Relaxed structures: WSi2

In WSi2, one W atom in 9 was replaced by Ce, Gd or Er. All runs used one cell of 27 atoms, in which the atoms and the lattice relaxed.

WSi2 (P6222), relaxed in PBEsol:
{"group": "P6_222", "cell": {"a": 4.576, "c": 6.602}, "sites": [["Si", "6i", 0.1638, 0.3276, 0], ["W", "3c", 0, 0.5, "2/3"]]}

WSi2 (P6222), relaxed in HISS:
{"group": "P6_222", "cell": {"a": 4.555, "c": 6.565}, "sites": [["Si", "6i", 0.1631, 0.3262, 0], ["W", "3c", 0, 0.5, "2/3"]]}

Ce substituting for W in WSi2 (P6222), 1 in 9, relaxed in PBEsol:
27
Lattice="-7.0741 4.0314 -0.0015 0 -8.0627 0 4.7176 0 6.595" pbc="T T T"
Ce -4.716 -4.033 -0.001
Si -2.275 -2.717 0.032
Si -0.073 -1.319 0.022
Si -4.716 -1.231 -0.001
W -2.38 0.002 0.005
Si -4.716 1.239 -0.001
W 1.189 -6.057 2.169
Si -1.181 -4.692 2.189
Si -3.45 -3.356 2.248
Si 1.197 -3.365 2.199
Si -3.565 -0.643 2.197
Si -1.165 0.653 2.205
W -3.555 2.018 2.194
W -1.163 -2.008 2.251
Si 1.114 -0.691 2.272
Si 1.246 -4.722 4.322
Si -1.264 -3.356 4.345
W -3.551 -2.008 4.342
W 1.17 -2.026 4.425
Si -1.149 -0.643 4.396
Si -3.549 0.653 4.388
Si 1.163 0.666 4.395
W -1.159 2.018 4.399
Si -3.533 3.37 4.405
Si 4.635 -6.749 6.563
Si 2.432 -5.35 6.572
W -2.335 0.002 6.588

Ce substituting for W in WSi2 (P6222), 1 in 9, relaxed in r2SCAN:
27
Lattice="-7.0939 4.0398 -0.0014 0 -8.0796 0 4.7307 0 6.603" pbc="T T T"
Ce -4.729 -4.04 -0.001
Si -2.273 -2.724 0.032
Si -0.081 -1.319 0.024
Si -4.729 -1.223 -0.001
W -2.386 0.002 0.007
Si -4.729 1.231 -0.001
W 1.191 -6.068 2.173
Si -1.184 -4.702 2.192
Si 1.201 -3.373 2.202
Si -3.58 -0.643 2.2
Si -1.168 0.654 2.21
W -3.566 2.021 2.197
Si -3.447 -3.362 2.252
W -1.166 -2.013 2.256
Si 1.106 -0.695 2.277
Si 1.261 -4.735 4.325
Si -1.281 -3.362 4.349
W -3.562 -2.013 4.345
W 1.175 -2.028 4.43
Si -1.148 -0.643 4.401
Si -3.56 0.655 4.391
Si 1.165 0.667 4.4
W -1.162 2.021 4.404
Si -3.543 3.377 4.409
Si 4.64 -6.764 6.571
Si 2.447 -5.359 6.579
W -2.341 0.002 6.594

Ce substituting for W in WSi2 (P6222), 1 in 9, relaxed in HSE06:
27
Lattice="-7.0706 4.0343 -0.0009 0 -8.0686 0 4.7147 0 6.5864" pbc="T T T"
Ce -4.714 -4.039 -0.001
Si -2.279 -2.713 0.039
Si -0.066 -1.327 0.028
Si -4.714 -1.227 -0.001
W -2.37 -0.002 0.009
Si -4.714 1.232 -0.001
W 1.179 -6.059 2.16
Si -1.185 -4.693 2.188
Si 1.186 -3.365 2.199
Si -3.441 -3.345 2.237
Si -3.567 -0.643 2.197
Si -1.161 0.651 2.202
W -3.56 2.016 2.194
W -1.155 -2.014 2.25
Si 1.103 -0.696 2.272
Si 1.255 -4.731 4.314
Si -1.272 -3.345 4.348
W -3.558 -2.014 4.335
W 1.179 -2.024 4.426
Si -1.145 -0.643 4.388
Si -3.552 0.651 4.383
Si 1.171 0.669 4.387
W -1.153 2.016 4.391
Si -3.528 3.376 4.397
Si 4.637 -6.747 6.547
Si 2.424 -5.361 6.558
W -2.343 -0.002 6.576

Gd substituting for W in WSi2 (P6222), 1 in 9, spin-polarized, relaxed in PBEsol:
27
Lattice="-7.0316 4.0261 -0.0026 0 -8.0522 0 4.6903 0 6.5727" pbc="T T T"
Gd -4.688 -4.023 -0.002
Si -2.283 -2.706 0.022
Si -0.05 -1.32 0.018
Si -4.688 -1.248 -0.002
W -2.351 0.001 0.005
Si -4.688 1.256 -0.002
W 1.171 -6.035 2.171
Si -1.182 -4.687 2.187
Si -3.439 -3.358 2.219
Si 1.191 -3.362 2.195
W -1.157 -2.012 2.242
Si 1.113 -0.677 2.238
Si -3.546 -0.646 2.187
Si -1.151 0.649 2.197
W -3.523 2.006 2.184
Si 1.233 -4.704 4.334
Si -1.246 -3.358 4.35
W -3.528 -2.012 4.328
W 1.175 -2.009 4.401
Si -1.14 -0.646 4.382
Si -3.534 0.649 4.372
Si 1.156 0.664 4.377
W -1.162 2.006 4.385
Si -3.503 3.365 4.382
Si 4.629 -6.732 6.549
Si 2.396 -5.347 6.554
W -2.335 0.001 6.565

Gd substituting for W in WSi2 (P6222), 1 in 9, spin-polarized, relaxed in HSE06:
27
Lattice="-7.0471 4.0316 -0.0025 0 -8.0633 0 4.7005 0 6.5647" pbc="T T T"
Gd -4.698 -4.031 -0.002
Si -2.279 -2.71 0.026
Si -0.059 -1.323 0.018
Si -4.698 -1.239 -0.002
W -2.353 0.001 0.009
Si -4.698 1.242 -0.002
W 1.173 -6.041 2.166
Si -1.185 -4.693 2.185
Si -3.436 -3.363 2.218
Si 1.191 -3.364 2.193
W -1.154 -2.016 2.245
Si 1.108 -0.676 2.24
Si -3.558 -0.645 2.183
Si -1.149 0.647 2.197
W -3.533 2.008 2.181
Si 1.243 -4.708 4.323
Si -1.259 -3.363 4.343
W -3.541 -2.016 4.316
W 1.178 -2.009 4.397
Si -1.138 -0.645 4.378
Si -3.546 0.647 4.365
Si 1.16 0.668 4.371
W -1.162 2.008 4.381
Si -3.51 3.37 4.376
Si 4.631 -6.742 6.537
Si 2.41 -5.355 6.545
W -2.343 0.001 6.552

Er substituting for W in WSi2 (P6222), 1 in 9, spin-polarized, relaxed in PBEsol:
27
Lattice="-7.0108 4.0175 -0.0024 0 -8.035 0 4.6762 0 6.5502" pbc="T T T"
Er -4.674 -4.01 -0.002
Si -2.294 -2.709 0.026
Si -4.674 -1.258 -0.002
Si -0.03 -1.304 0.022
W -2.342 0 0.002
Si -4.674 1.269 -0.002
W 1.174 -6.029 2.162
Si -1.189 -4.671 2.181
Si -3.445 -3.356 2.191
Si 1.189 -3.364 2.189
W -1.155 -2.008 2.237
Si 1.125 -0.676 2.204
Si -3.533 -0.642 2.179
Si -1.142 0.648 2.185
W -3.518 2.006 2.177
Si 1.215 -4.694 4.345
W -3.517 -2.008 4.31
Si -1.227 -3.356 4.356
W 1.165 -2.012 4.388
Si -1.138 -0.642 4.368
Si -3.53 0.648 4.362
Si 1.151 0.654 4.36
W -1.154 2.006 4.37
Si -3.483 3.364 4.366
Si 4.633 -6.727 6.523
Si 2.369 -5.322 6.527
W -2.329 0 6.545

Er substituting for W in WSi2 (P6222), 1 in 9, spin-polarized, relaxed in r2SCAN:
27
Lattice="-7.0269 4.0254 -0.002 0 -8.0508 0 4.6865 0 6.561" pbc="T T T"
Er -4.685 -4.022 -0.001
Si -2.293 -2.711 0.026
Si -0.037 -1.313 0.022
Si -4.685 -1.25 -0.001
W -2.346 0.001 0.006
Si -4.685 1.258 -0.001
W 1.171 -6.036 2.166
Si -1.187 -4.684 2.184
Si -3.436 -3.36 2.2
Si 1.19 -3.368 2.193
W -1.155 -2.014 2.241
Si 1.112 -0.678 2.215
Si -3.546 -0.643 2.184
Si -1.145 0.65 2.192
W -3.522 2.009 2.178
Si 1.233 -4.703 4.346
W -3.527 -2.014 4.318
Si -1.247 -3.36 4.358
W 1.173 -2.01 4.394
Si -1.137 -0.643 4.375
Si -3.537 0.65 4.366
Si 1.154 0.658 4.367
W -1.161 2.009 4.381
Si -3.496 3.367 4.374
Si 4.637 -6.737 6.534
Si 2.382 -5.338 6.538
W -2.336 0.001 6.553
